Relaxed structures: CsCu3S2

One point defect at a time was put into CsCu3S2: S vacancy; Cu-on-S antisite; Cs vacancy. The perfect cell has 36 atoms. Its lattice was held, and the atoms relaxed.

CsCu3S2 (P-3m1), relaxed in vdW-DF3-opt1 (Quantum ESPRESSO):
{"group": "P-3m1", "cell": {"a": 5.276, "c": 6.323}, "sites": [["Cs", "1a", 0, 0, 0], ["Cu", "3f", 0, 0.5, 0.5], ["S", "2d", "1/3", "2/3", 0.2578]]}

CsCu3S2 (P-3m1), relaxed in r2SCAN+rVV10 (our DFT code):
{"group": "P-3m1", "cell": {"a": 5.273, "c": 6.535}, "sites": [["Cs", "1a", 0, 0, 0], ["Cu", "3f", 0, 0.5, 0.5], ["S", "2d", "1/3", "2/3", 0.2661]]}

A neutral S vacancy in CsCu3S2 (P-3m1), 36-atom cell, relaxed in r2SCAN (our DFT code):
{"group": "P31m", "cell": {"a": 9.2, "c": 13.414}, "sites": [["Cs", "3c", 0, 0.6707, 0.4973], ["Cs", "3c", 0, 0.6777, 0.0061], ["Cu", "3c", 0, 0.1472, 0.2634], ["Cu", "3c", 0, 0.1679, 0.7546], ["Cu", "6d", 0.1665, 0.499, 0.2411], ["Cu", "6d", 0.1666, 0.5012, 0.7522], ["S", "1a", 0, 0, 0.6421], ["S", "2b", "1/3", "2/3", 0.1279], ["S", "2b", "1/3", "2/3", 0.6382], ["S", "3c", 0, 0.3371, 0.8666], ["S", "3c", 0, 0.3416, 0.3561]]}

A neutral S vacancy in CsCu3S2 (P-3m1), 36-atom cell, relaxed in PBEsol (our DFT code):
{"group": "P31m", "cell": {"a": 9.085, "c": 13.227}, "sites": [["Cs", "3c", 0, 0.6707, 0.4975], ["Cs", "3c", 0, 0.6781, 0.0065], ["Cu", "3c", 0, 0.1491, 0.2616], ["Cu", "3c", 0, 0.1677, 0.755], ["Cu", "6d", 0.1666, 0.501, 0.7524], ["Cu", "6d", 0.1668, 0.498, 0.2407], ["S", "1a", 0, 0, 0.6401], ["S", "2b", "1/3", "2/3", 0.1255], ["S", "2b", "1/3", "2/3", 0.6362], ["S", "3c", 0, 0.3371, 0.869], ["S", "3c", 0, 0.3416, 0.3582]]}

A neutral S vacancy in CsCu3S2 (P-3m1), 36-atom cell, relaxed in r2SCAN+rVV10 (our DFT code):
{"group": "P31m", "cell": {"a": 9.132, "c": 13.071}, "sites": [["Cs", "3c", 0, 0.6712, 0.4977], ["Cs", "3c", 0, 0.6845, 0.0086], ["Cu", "3c", 0, 0.1481, 0.2602], ["Cu", "3c", 0, 0.1689, 0.7566], ["Cu", "6d", 0.1663, 0.5023, 0.7519], ["Cu", "6d", 0.1667, 0.4985, 0.2401], ["S", "1a", 0, 0, 0.6413], ["S", "2b", "1/3", "2/3", 0.1235], ["S", "2b", "1/3", "2/3", 0.634], ["S", "3c", 0, 0.3405, 0.3585], ["S", "3c", 0, 0.3405, 0.8707]]}

A neutral Cu-on-S antisite in CsCu3S2 (P-3m1), 36-atom cell, spin-polarized, relaxed in r2SCAN (our DFT code):
{"group": "P31m", "cell": {"a": 9.2, "c": 13.414}, "sites": [["Cs", "3c", 0, 0.6642, 0.9957], ["Cs", "3c", 0, 0.6726, 0.5], ["Cu", "1a", 0, 0, 0.134], ["Cu", "3c", 0, 0.1497, 0.2779], ["Cu", "3c", 0, 0.1671, 0.7497], ["Cu", "6d", 0.166, 0.5, 0.2447], ["Cu", "6d", 0.1664, 0.5007, 0.7479], ["S", "1a", 0, 0, 0.637], ["S", "2b", "1/3", "2/3", 0.1313], ["S", "2b", "1/3", "2/3", 0.6344], ["S", "3c", 0, 0.3351, 0.8618], ["S", "3c", 0, 0.3492, 0.3622]]}

A neutral Cu-on-S antisite in CsCu3S2 (P-3m1), 36-atom cell, spin-polarized, relaxed in PBEsol (our DFT code):
{"group": "P31m", "cell": {"a": 9.085, "c": 13.227}, "sites": [["Cs", "3c", 0, 0.6642, 0.9963], ["Cs", "3c", 0, 0.6732, 0.5001], ["Cu", "1a", 0, 0, 0.13], ["Cu", "3c", 0, 0.1515, 0.2758], ["Cu", "3c", 0, 0.167, 0.7504], ["Cu", "6d", 0.1663, 0.4987, 0.2443], ["Cu", "6d", 0.1664, 0.5006, 0.7485], ["S", "1a", 0, 0, 0.6353], ["S", "2b", "1/3", "2/3", 0.129], ["S", "2b", "1/3", "2/3", 0.6328], ["S", "3c", 0, 0.3351, 0.8647], ["S", "3c", 0, 0.3494, 0.3642]]}

A neutral Cu-on-S antisite in CsCu3S2 (P-3m1), 36-atom cell, spin-polarized, relaxed in r2SCAN+rVV10 (our DFT code):
{"group": "P31m", "cell": {"a": 9.132, "c": 13.071}, "sites": [["Cs", "3c", 0, 0.666, 0.9972], ["Cs", "3c", 0, 0.6731, 0.5002], ["Cu", "1a", 0, 0, 0.1279], ["Cu", "3c", 0, 0.1503, 0.2755], ["Cu", "3c", 0, 0.1674, 0.7511], ["Cu", "6d", 0.1661, 0.4991, 0.2441], ["Cu", "6d", 0.1663, 0.5011, 0.7483], ["S", "1a", 0, 0, 0.6351], ["S", "2b", "1/3", "2/3", 0.1275], ["S", "2b", "1/3", "2/3", 0.631], ["S", "3c", 0, 0.3363, 0.8661], ["S", "3c", 0, 0.3483, 0.3651]]}

A neutral Cs vacancy in CsCu3S2 (P-3m1), 36-atom cell, relaxed in r2SCAN (our DFT code):
{"group": "P-31m", "cell": {"a": 9.2, "c": 13.414}, "sites": [["Cs", "1b", 0, 0, 0.5], ["Cs", "2c", "1/3", "2/3", 0], ["Cs", "2d", "1/3", "2/3", 0.5], ["Cu", "6k", 0, 0.4996, 0.7481], ["Cu", "12l", 0.1663, 0.3333, 0.2515], ["S", "6k", 0, 0.3323, 0.6351], ["S", "6k", 0, 0.3342, 0.1391]]}

A neutral Cs vacancy in CsCu3S2 (P-3m1), 36-atom cell, relaxed in PBEsol (our DFT code):
{"group": "P-31m", "cell": {"a": 9.085, "c": 13.227}, "sites": [["Cs", "1b", 0, 0, 0.5], ["Cs", "2c", "1/3", "2/3", 0], ["Cs", "2d", "1/3", "2/3", 0.5], ["Cu", "6k", 0, 0.4995, 0.7479], ["Cu", "12l", 0.1664, 0.3334, 0.2519], ["S", "6k", 0, 0.3324, 0.6325], ["S", "6k", 0, 0.334, 0.1371]]}

A neutral Cs vacancy in CsCu3S2 (P-3m1), 36-atom cell, relaxed in vdW-DF3-opt1 (Quantum ESPRESSO):
{"group": "P-31m", "cell": {"a": 9.138, "c": 12.646}, "sites": [["Cs", "1b", 0, 0, 0.5], ["Cs", "2c", "1/3", "2/3", 0], ["Cs", "2d", "1/3", "2/3", 0.5], ["Cu", "6k", 0, 0.498, 0.2478], ["Cu", "12l", 0.1656, 0.3329, 0.7518], ["S", "6k", 0, 0.33, 0.1276], ["S", "6k", 0, 0.3351, 0.6307]]}

A neutral Cs vacancy in CsCu3S2 (P-3m1), 36-atom cell, relaxed in r2SCAN+rVV10 (our DFT code):
{"group": "P-31m", "cell": {"a": 9.132, "c": 13.071}, "sites": [["Cs", "1b", 0, 0, 0.5], ["Cs", "2c", "1/3", "2/3", 0], ["Cs", "2d", "1/3", "2/3", 0.5], ["Cu", "6k", 0, 0.4987, 0.2497], ["Cu", "12l", 0.1661, 0.3331, 0.7501], ["S", "6k", 0, 0.3313, 0.1335], ["S", "6k", 0, 0.3343, 0.6332]]}
